Monoclinic YCrF7 from first principles

The starting structure is that of YSnF7 (P21), with Sn replaced by Cr.

VASP relaxed the atoms and the lattice in PBE+U, with PBE PAW potentials (F, Cr_pv, Y_sv), a 520 eV cutoff, Gaussian smearing of 0.05 eV, U = 3.7 eV on Cr d and 4×4×3 k-points along the computed cell's own vectors. r2SCAN was run once at that geometry, with no U, from the same starting spins. Its potential for Cr has the 3p shell in the core. The spins are collinear and spin–orbit coupling is left out, so no moment has an orbital part. An atom's moment is the part within a sphere round it, so the atoms' moments needn't add up to the cell's. In a test, such moments on V to Ni lay typically 0.2 to 0.4 μB from measured ordered moments. In a test, a search of spin orders like the one below ended with antiparallel spins for three in four known antiferromagnets, and with parallel ones for seven in eight ferromagnets.

Computing times, on virtual CPUs of a shared server
Method | k-points | Work | Runs | Total CPU time
PBE+U (VASP) | 4×4×3 | 1 cell of 18 atoms, relaxed | 9 | 8.7 h
r2SCAN (VASP) | 4×4×3 | 1 cell of 18 atoms, fixed geometry | 1 | 76 min
A total includes any relaxation, mostly from another method's geometry, and further runs for band edges, spin states, other properties or references, whose cells and meshes can differ.

The PBE+U formation energy is against the pure elements, each relaxed by the same method but with no U on Cr. It includes the fitted corrections of Wang et al. (2021) that the Materials Project uses: −0.462 eV for each F and −1.999 eV for each Cr. In a test on known compounds, such values lay typically 0.05 eV per atom from measured enthalpies, and over 0.18 in one case of ten. It doesn't show whether the crystal is stable against other compounds.

Property | Method and value
Net spin moment of the 18-atom cell | PBE+U gives 4.00 μB, r2SCAN gives 4.00 μB
Formation energy | PBE+U gives −3.484 eV/atom
Volume | PBE+U gives 14.52 Å³ per atom

In PBE+U the state given has parallel spins, and a gap at the computed k-points. Its spins started with sizes of 4 μB on Cr. The crystal was first relaxed from a start with parallel spins, and one other pattern of signs was then tried at that geometry. The first state is the one given. The other had antiparallel spins that cancel, and lay within 1 meV per atom of Cr of it, above or below. So small a difference leaves the true order open. The relaxation kept the symmetry of the atoms and their starting spins. Any distortions of under 0.02 Å were then averaged out.

The crystal is monoclinic, P21 (No. 4), with a = 5.877 Å, b = 5.581 Å, c = 8.287 Å, β = 105.9°. These and the sites are of the conventional cell, and the computed one has 18 atoms.

Element | Site | Position | Spin moment in PBE+U (μB) | Spin moment in r2SCAN (μB)
F | 2a | 0.0152, 0.4955, 0.0031 | 0.00 | 0.00
F | 2a | 0.4459, 0.5015, 0.2645 | 0.00 | −0.01
F | 2a | 0.7243, 0.2569, 0.5057 | −0.02 | −0.02
F | 2a | 0.4260, 0.0280, 0.2593 | 0.01 | 0.03
F | 2a | 0.9044, 0.4936, 0.2964 | 0.01 | 0.03
F | 2a | 0.8890, 0.0126, 0.2943 | −0.01 | −0.01
F | 2a | 0.6076, 0.2605, 0.0502 | −0.03 | −0.04
Cr | 2a | 0.6677, 0.2579, 0.2741 | 2.02 | 1.98
Y | 2a | 0.1357, 0.7553, 0.2029 | 0.00 | 0.00